Relaxed structures: LiInSe2

The crystal structure of LiInSe2 was changed from Pna21 to P4/mmm or R-3m. The composition was held, and the atoms and the lattice relaxed within each structure's symmetry.

LiInSe2 (P4/mmm), unstable to distortion according to a learned potential, relaxed in PBE:
{"group": "P4/mmm", "cell": {"a": 4.013, "c": 5.478}, "sites": [["In", "1d", 0.5, 0.5, 0.5], ["Li", "1a", 0, 0, 0], ["Se", "1b", 0, 0, 0.5], ["Se", "1c", 0.5, 0.5, 0]]}

LiInSe2 (R-3m), relaxed in PBE:
{"group": "R-3m", "cell": {"a": 3.957, "c": 19.59}, "sites": [["In", "3b", 0, 0, 0.5], ["Li", "3a", 0, 0, 0], ["Se", "6c", 0, 0, 0.2485]]}
